Relaxed structures: SrCu2O3

In SrCu2O3, one O atom in 24 (6-fold site) was replaced by H, As or Br. All runs used one cell of 48 atoms, in which the atoms and the lattice relaxed.

H substituting for O (6-fold site) in SrCu2O3 (Pmmn), 1 in 24, relaxed in PBEsol:
{"group": "Amm2", "cell": {"a": 11.344, "b": 7.854, "c": 14.004}, "sites": [["Cu", "4c", 0.3339, 0, 0.3711], ["Cu", "4c", 0.3339, 0, 0.8788], ["Cu", "4c", 0.337, 0, 0.6249], ["Cu", "4c", 0.3464, 0, 0.1249], ["Cu", "8f", 0.1644, 0.25, 0.8751], ["Cu", "8f", 0.168, 0.2484, 0.1251], ["H", "2b", 0.5, 0, 0.1249], ["O", "2b", 0.5, 0, 0.37], ["O", "2b", 0.5, 0, 0.6248], ["O", "2b", 0.5, 0, 0.8797], ["O", "4c", 0.1687, 0, 0.8757], ["O", "4c", 0.1687, 0, 0.3744], ["O", "4c", 0.173, 0, 0.6251], ["O", "4c", 0.1749, 0, 0.1251], ["O", "4d", 0, 0.2499, 0.6251], ["O", "4d", 0, 0.25, 0.3751], ["O", "8f", 0.3302, 0.25, 0.375], ["O", "8f", 0.3382, 0.242, 0.125], ["Sr", "2a", 0, 0, 0.0011], ["Sr", "2a", 0, 0, 0.2491], ["Sr", "2a", 0, 0, 0.5009], ["Sr", "2a", 0, 0, 0.7493], ["Sr", "4e", 0.5, 0.2399, 0.4958], ["Sr", "4e", 0.5, 0.2399, 0.7541]]}

H substituting for O (6-fold site) in SrCu2O3 (Pmmn), 1 in 24, relaxed in r2SCAN:
{"group": "Amm2", "cell": {"a": 11.392, "b": 7.887, "c": 14.089}, "sites": [["Cu", "4c", 0.3337, 0, 0.3714], ["Cu", "4c", 0.3337, 0, 0.8785], ["Cu", "4c", 0.337, 0, 0.625], ["Cu", "4c", 0.3454, 0, 0.125], ["Cu", "8f", 0.1645, 0.25, 0.875], ["Cu", "8f", 0.1682, 0.2484, 0.125], ["H", "2b", 0.5, 0, 0.125], ["O", "2b", 0.5, 0, 0.3699], ["O", "2b", 0.5, 0, 0.6249], ["O", "2b", 0.5, 0, 0.8799], ["O", "4c", 0.1689, 0, 0.3745], ["O", "4c", 0.1689, 0, 0.8756], ["O", "4c", 0.1733, 0, 0.625], ["O", "4c", 0.1743, 0, 0.125], ["O", "4d", 0, 0.2496, 0.625], ["O", "4d", 0, 0.25, 0.875], ["O", "8f", 0.33, 0.25, 0.375], ["O", "8f", 0.3383, 0.2418, 0.125], ["Sr", "2a", 0, 0, 0.001], ["Sr", "2a", 0, 0, 0.249], ["Sr", "2a", 0, 0, 0.5008], ["Sr", "2a", 0, 0, 0.7492], ["Sr", "4e", 0.5, 0.2402, 0.4958], ["Sr", "4e", 0.5, 0.2402, 0.7541]]}

As substituting for O (6-fold site) in SrCu2O3 (Pmmn), 1 in 24, relaxed in PBEsol:
{"group": "Amm2", "cell": {"a": 11.44, "b": 7.926, "c": 14.416}, "sites": [["As", "2b", 0.5, 0, 0.0918], ["Cu", "4c", 0.3178, 0, 0.1402], ["Cu", "4c", 0.3322, 0, 0.3553], ["Cu", "4c", 0.3357, 0, 0.8704], ["Cu", "4c", 0.3362, 0, 0.622], ["Cu", "8f", 0.162, 0.2476, 0.6341], ["Cu", "8f", 0.1641, 0.2499, 0.3807], ["O", "2b", 0.5, 0, 0.3467], ["O", "2b", 0.5, 0, 0.602], ["O", "2b", 0.5, 0, 0.8546], ["O", "4c", 0.1538, 0, 0.1348], ["O", "4c", 0.1697, 0, 0.3772], ["O", "4c", 0.1712, 0, 0.8811], ["O", "4c", 0.1739, 0, 0.6308], ["O", "4d", 0, 0.2322, 0.6405], ["O", "4d", 0, 0.2491, 0.8923], ["O", "8f", 0.327, 0.2446, 0.1287], ["O", "8f", 0.3283, 0.2492, 0.8678], ["Sr", "2a", 0, 0, 0.008], ["Sr", "2a", 0, 0, 0.2597], ["Sr", "2a", 0, 0, 0.5093], ["Sr", "2a", 0, 0, 0.7602], ["Sr", "4e", 0.5, 0.2174, 0.4744], ["Sr", "4e", 0.5, 0.235, 0.7423]]}

As substituting for O (6-fold site) in SrCu2O3 (Pmmn), 1 in 24, relaxed in r2SCAN:
{"group": "Amm2", "cell": {"a": 11.523, "b": 7.945, "c": 14.482}, "sites": [["As", "2b", 0.5, 0, 0.0925], ["Cu", "4c", 0.3179, 0, 0.1379], ["Cu", "4c", 0.3322, 0, 0.3573], ["Cu", "4c", 0.335, 0, 0.6225], ["Cu", "4c", 0.3355, 0, 0.8708], ["Cu", "8f", 0.1614, 0.2473, 0.6339], ["Cu", "8f", 0.1644, 0.2499, 0.8804], ["O", "2b", 0.5, 0, 0.3482], ["O", "2b", 0.5, 0, 0.6054], ["O", "2b", 0.5, 0, 0.8559], ["O", "4c", 0.155, 0, 0.1347], ["O", "4c", 0.1699, 0, 0.3778], ["O", "4c", 0.1715, 0, 0.8813], ["O", "4c", 0.1729, 0, 0.6309], ["O", "4d", 0, 0.2346, 0.6373], ["O", "4d", 0, 0.249, 0.8885], ["O", "8f", 0.3245, 0.2449, 0.1298], ["O", "8f", 0.3283, 0.2493, 0.8683], ["Sr", "2a", 0, 0, 0.0075], ["Sr", "2a", 0, 0, 0.2594], ["Sr", "2a", 0, 0, 0.5078], ["Sr", "2a", 0, 0, 0.7593], ["Sr", "4e", 0.5, 0.2178, 0.4754], ["Sr", "4e", 0.5, 0.235, 0.7429]]}

Br substituting for O (6-fold site) in SrCu2O3 (Pmmn), 1 in 24, relaxed in PBEsol:
{"group": "Amm2", "cell": {"a": 11.551, "b": 7.927, "c": 14.198}, "sites": [["Br", "2b", 0.5, 0, 0.1243], ["Cu", "4c", 0.306, 0, 0.1256], ["Cu", "4c", 0.3338, 0, 0.625], ["Cu", "4c", 0.3341, 0, 0.3683], ["Cu", "4c", 0.3341, 0, 0.8811], ["Cu", "8f", 0.1604, 0.2472, 0.6252], ["Cu", "8f", 0.1647, 0.25, 0.8751], ["O", "2b", 0.5, 0, 0.3669], ["O", "2b", 0.5, 0, 0.6246], ["O", "2b", 0.5, 0, 0.8821], ["O", "4c", 0.1464, 0, 0.1252], ["O", "4c", 0.171, 0, 0.8765], ["O", "4c", 0.171, 0, 0.3736], ["O", "4c", 0.171, 0, 0.6251], ["O", "4d", 0, 0.2306, 0.6252], ["O", "4d", 0, 0.25, 0.3753], ["O", "8f", 0.3239, 0.2442, 0.6251], ["O", "8f", 0.3297, 0.25, 0.8748], ["Sr", "2a", 0, 0, 0.2533], ["Sr", "2a", 0, 0, 0.4991], ["Sr", "2a", 0, 0, 0.7512], ["Sr", "2a", 0, 0, 0.9971], ["Sr", "4e", 0.5, 0.2261, 0.4917], ["Sr", "4e", 0.5, 0.2264, 0.7575]]}

Br substituting for O (6-fold site) in SrCu2O3 (Pmmn), 1 in 24, relaxed in r2SCAN:
{"group": "Amm2", "cell": {"a": 11.607, "b": 7.966, "c": 14.269}, "sites": [["Br", "2b", 0.5, 0, 0.125], ["Cu", "4c", 0.3061, 0, 0.1251], ["Cu", "4c", 0.3331, 0, 0.6249], ["Cu", "4c", 0.3337, 0, 0.8811], ["Cu", "4c", 0.3338, 0, 0.3686], ["Cu", "8f", 0.1605, 0.2465, 0.625], ["Cu", "8f", 0.1648, 0.25, 0.375], ["O", "2b", 0.5, 0, 0.3674], ["O", "2b", 0.5, 0, 0.625], ["O", "2b", 0.5, 0, 0.8826], ["O", "4c", 0.1479, 0, 0.125], ["O", "4c", 0.1703, 0, 0.6249], ["O", "4c", 0.1708, 0, 0.8763], ["O", "4c", 0.1709, 0, 0.3735], ["O", "4d", 0, 0.2343, 0.6255], ["O", "4d", 0, 0.2499, 0.3755], ["O", "8f", 0.3234, 0.2426, 0.6249], ["O", "8f", 0.3295, 0.2499, 0.8749], ["Sr", "2a", 0, 0, 0.2526], ["Sr", "2a", 0, 0, 0.4988], ["Sr", "2a", 0, 0, 0.7513], ["Sr", "2a", 0, 0, 0.9974], ["Sr", "4e", 0.5, 0.2262, 0.7579], ["Sr", "4e", 0.5, 0.2263, 0.4919]]}
